Relaxed structures: PbSi5C3Ge3

Hydrostatic pressure was applied to PbSi5C3Ge3. The atoms and the lattice relaxed at each pressure.

PbSi5C3Ge3 (P3m1), unstable to distortion according to a learned potential, relaxed in rev-vdW-DF2 (VASP):
{"group": "P3m1", "cell": {"a": 3.165, "c": 22.1}, "sites": [["C", "1b", "1/3", "2/3", 0.2948], ["C", "1c", "2/3", "1/3", 0.181], ["C", "1c", "2/3", "1/3", 0.4092], ["Ge", "1b", "1/3", "2/3", 0.0212], ["Ge", "1b", "1/3", "2/3", 0.547], ["Ge", "1c", "2/3", "1/3", 0.7406], ["Pb", "1b", "1/3", "2/3", 0.8711], ["Si", "1b", "1/3", "2/3", 0.2084], ["Si", "1b", "1/3", "2/3", 0.4369], ["Si", "1c", "2/3", "1/3", 0.0945], ["Si", "1c", "2/3", "1/3", 0.3227], ["Si", "1c", "2/3", "1/3", 0.6226]]}

PbSi5C3Ge3 (P3m1), at 4 GPa, relaxed in rev-vdW-DF2 (VASP):
{"group": "P3m1", "cell": {"a": 3.068, "c": 22.266}, "sites": [["C", "1b", "1/3", "2/3", 0.2942], ["C", "1c", "2/3", "1/3", 0.1813], ["C", "1c", "2/3", "1/3", 0.4075], ["Ge", "1b", "1/3", "2/3", 0.0084], ["Ge", "1b", "1/3", "2/3", 0.5444], ["Ge", "1c", "2/3", "1/3", 0.7488], ["Pb", "1b", "1/3", "2/3", 0.8702], ["Si", "1b", "1/3", "2/3", 0.209], ["Si", "1b", "1/3", "2/3", 0.4355], ["Si", "1c", "2/3", "1/3", 0.0958], ["Si", "1c", "2/3", "1/3", 0.3222], ["Si", "1c", "2/3", "1/3", 0.6328]]}

PbSi5C3Ge3 (P3m1), at 8 GPa, relaxed in rev-vdW-DF2 (VASP):
{"group": "P3m1", "cell": {"a": 3.037, "c": 21.979}, "sites": [["C", "1b", "1/3", "2/3", 0.294], ["C", "1c", "2/3", "1/3", 0.1801], ["C", "1c", "2/3", "1/3", 0.4082], ["Ge", "1b", "1/3", "2/3", 0.0063], ["Ge", "1b", "1/3", "2/3", 0.5458], ["Ge", "1c", "2/3", "1/3", 0.7497], ["Pb", "1b", "1/3", "2/3", 0.8702], ["Si", "1b", "1/3", "2/3", 0.2083], ["Si", "1b", "1/3", "2/3", 0.4366], ["Si", "1c", "2/3", "1/3", 0.0941], ["Si", "1c", "2/3", "1/3", 0.3224], ["Si", "1c", "2/3", "1/3", 0.6344]]}

PbSi5C3Ge3 (P3m1), at 16 GPa, relaxed in rev-vdW-DF2 (VASP):
{"group": "P3m1", "cell": {"a": 2.985, "c": 21.554}, "sites": [["C", "1b", "1/3", "2/3", 0.2936], ["C", "1c", "2/3", "1/3", 0.1784], ["C", "1c", "2/3", "1/3", 0.4092], ["Ge", "1b", "1/3", "2/3", 0.0033], ["Ge", "1b", "1/3", "2/3", 0.5476], ["Ge", "1c", "2/3", "1/3", 0.7511], ["Pb", "1b", "1/3", "2/3", 0.87], ["Si", "1b", "1/3", "2/3", 0.2073], ["Si", "1b", "1/3", "2/3", 0.4382], ["Si", "1c", "2/3", "1/3", 0.0919], ["Si", "1c", "2/3", "1/3", 0.3227], ["Si", "1c", "2/3", "1/3", 0.6367]]}
